Crystal record: GaAl2BAs4 (Amm2)

This crystal was built from GaAl2BP4 (Amm2; itself made from AlP by substitution) by replacing P by As.

Structure relaxed by r2SCAN in our DFT code. Also run on that structure: the hybrid HSE06 (VASP). Relaxed separately: PBEsol (VASP).

Computing times, on virtual CPUs of a shared AMD EPYC server
Method | k-points | One run
r2SCAN (our DFT code) | 7×5×5 | 65 s on 1 CPU
PBEsol (VASP) | 7×5×5 | not given
LAK (VASP) | 7×5×5 | not given
B1WC (VASP) | 4×3×3 | not given
HSE06 (VASP) | 4×3×3 | not given
One run is the wall time to compute the 8-atom cell from scratch, at fixed geometry with those k-points, plus any analysis of its bands, orbitals and charges, which differs between methods.

For the thermal conductivity, force constants were fitted to randomly displaced supercells, with k-meshes of their own, for the phonons' Boltzmann equation with three-phonon, four-phonon and isotope scattering. The crystal is perfect, ordered and at its 0 K volume, and conduction and scattering by electrons are left out. With r2SCAN or PBEsol, half of about 90 measured crystals came within a fifth and nine in ten within a factor of 2, not counting the softest and most anharmonic, for which no value is given. A random alloy can conduct several times less than an ordered one, and tens of times less if its masses differ widely. A learned potential lacks long-range dipole forces, and is typically 10 to 25% from DFT.

The crystal is orthorhombic (Amm2). Its primitive cell in extended XYZ format, in Å:
8
Lattice="3.8522 0 0 0 3.8612 5.513 0 -3.8612 5.513" pbc="T T T"
B 1.926 0 11.002
Al 0 -1.925 8.276
Al 0 1.925 8.276
As 1.926 2.104 4.246
As 0 0 6.885
As 0 0 1.193
As 1.926 -2.104 4.246
Ga 1.926 0 5.493

Band gap (eV): r2SCAN gives 0.66, HSE06 gives 1.11, PBEsol gives 0.34
Formation energy (eV/atom): r2SCAN gives −0.296, PBEsol gives −0.149
Volume per atom (Å³): r2SCAN gives 20.50, PBEsol gives 20.43
Mean lattice thermal conductivity at 300 K (W/(m K)): r2SCAN gives 29.7, PBEsol gives 27.1

In r2SCAN the gap is direct; the valence edge is mainly As p.

At 0 K, r2SCAN finds no imaginary vibration at the zone centre.